Relaxed structures: RbNa5As2

One point defect at a time was put into RbNa5As2: Na vacancy (2-fold site); As vacancy; Rb vacancy. The perfect cell has 32 atoms. Its lattice was held, and the atoms relaxed.

RbNa5As2 (Immm), relaxed in r2SCAN (VASP):
{"group": "Immm", "cell": {"a": 4.984, "b": 8.914, "c": 11.463}, "sites": [["As", "4j", 0, 0.5, 0.2455], ["Na", "2d", 0, 0.5, 0], ["Na", "8l", 0, 0.1755, 0.3015], ["Rb", "2a", 0, 0, 0]]}

A neutral Na vacancy (2-fold site) in RbNa5As2 (Immm), 32-atom cell, spin-polarized, relaxed in r2SCAN (VASP):
{"group": "Fmmm", "cell": {"a": 9.968, "b": 17.829, "c": 22.925}, "sites": [["As", "8i", 0, 0, 0.1218], ["As", "8i", 0, 0, 0.3726], ["As", "16j", 0.25, 0.25, 0.1268], ["Na", "4a", 0, 0, 0], ["Na", "8f", 0.25, 0.25, 0.25], ["Na", "16m", 0, 0.161, 0.1482], ["Na", "16m", 0, 0.1631, 0.3458], ["Na", "32p", 0.2463, 0.0875, 0.4031], ["Rb", "8d", 0.25, 0, 0.25], ["Rb", "8h", 0, 0.2436, 0.5]]}

A neutral Na vacancy (2-fold site) in RbNa5As2 (Immm), 32-atom cell, spin-polarized, relaxed in PBEsol (GPAW):
{"group": "Fmmm", "cell": {"a": 9.923, "b": 17.877, "c": 22.679}, "sites": [["As", "8i", 0, 0, 0.1319], ["As", "8i", 0, 0, 0.3772], ["As", "16j", 0.25, 0.25, 0.1251], ["Na", "4b", 0, 0, 0.5], ["Na", "8f", 0.25, 0.25, 0.25], ["Na", "16m", 0, 0.1603, 0.3498], ["Na", "16m", 0, 0.162, 0.1572], ["Na", "32p", 0.2421, 0.0878, 0.0944], ["Rb", "8d", 0.25, 0, 0.25], ["Rb", "8h", 0, 0.2457, 0]]}

A neutral As vacancy in RbNa5As2 (Immm), 32-atom cell, spin-polarized, relaxed in r2SCAN (VASP):
{"group": "Fmm2", "cell": {"a": 9.968, "b": 17.829, "c": 22.925}, "sites": [["As", "4a", 0, 0, 0.3719], ["As", "4a", 0, 0, 0.6239], ["As", "4a", 0, 0, 0.8745], ["As", "8b", 0.25, 0.25, 0.1299], ["As", "8b", 0.25, 0.25, 0.3757], ["Na", "4a", 0, 0, 0], ["Na", "4a", 0, 0, 0.4962], ["Na", "8b", 0.25, 0.25, 0.2536], ["Na", "8c", 0, 0.1596, 0.6593], ["Na", "8c", 0, 0.1615, 0.3487], ["Na", "8c", 0, 0.1622, 0.8509], ["Na", "8c", 0, 0.1665, 0.1487], ["Na", "16e", 0.2304, 0.0934, 0.5877], ["Na", "16e", 0.25, 0.087, 0.4046], ["Rb", "8c", 0, 0.2498, 0.9974], ["Rb", "8d", 0.2335, 0, 0.7557]]}

A neutral As vacancy in RbNa5As2 (Immm), 32-atom cell, spin-polarized, relaxed in PBEsol (GPAW):
{"group": "Fmm2", "cell": {"a": 9.923, "b": 17.877, "c": 22.679}, "sites": [["As", "4a", 0, 0, 0.1292], ["As", "4a", 0, 0, 0.6256], ["As", "4a", 0, 0, 0.8768], ["As", "8b", 0.25, 0.25, 0.1225], ["As", "8b", 0.25, 0.25, 0.3714], ["Na", "4a", 0, 0, 0.0043], ["Na", "4a", 0, 0, 0.4991], ["Na", "8b", 0.25, 0.25, 0.2465], ["Na", "8c", 0, 0.1605, 0.8395], ["Na", "8c", 0, 0.1615, 0.1534], ["Na", "8c", 0, 0.1625, 0.6504], ["Na", "8c", 0, 0.1654, 0.3482], ["Na", "16e", 0.2322, 0.0945, 0.9128], ["Na", "16e", 0.2499, 0.088, 0.0953], ["Rb", "8c", 0, 0.2494, 0.502], ["Rb", "8d", 0.232, 0, 0.7445]]}

A neutral Rb vacancy in RbNa5As2 (Immm), 32-atom cell, spin-polarized, relaxed in r2SCAN (VASP):
{"group": "Fmmm", "cell": {"a": 9.968, "b": 17.829, "c": 22.925}, "sites": [["As", "16m", 0, 0.2486, 0.1227], ["As", "16n", 0.2414, 0, 0.3711], ["Na", "8d", 0.25, 0, 0.25], ["Na", "8h", 0, 0.2376, 0], ["Na", "16m", 0, 0.0847, 0.1393], ["Na", "16m", 0, 0.0902, 0.3434], ["Na", "32p", 0.2443, 0.1606, 0.4027], ["Rb", "4b", 0, 0, 0.5], ["Rb", "8f", 0.25, 0.25, 0.25]]}

A neutral Rb vacancy in RbNa5As2 (Immm), 32-atom cell, spin-polarized, relaxed in PBEsol (GPAW):
{"group": "Fmmm", "cell": {"a": 9.923, "b": 17.877, "c": 22.679}, "sites": [["As", "16m", 0, 0.2486, 0.1242], ["As", "16n", 0.2407, 0, 0.3728], ["Na", "8d", 0.25, 0, 0.25], ["Na", "8h", 0, 0.2396, 0], ["Na", "16m", 0, 0.0849, 0.1407], ["Na", "16m", 0, 0.0905, 0.3422], ["Na", "32p", 0.2449, 0.1605, 0.4045], ["Rb", "4b", 0, 0, 0.5], ["Rb", "8f", 0.25, 0.25, 0.25]]}
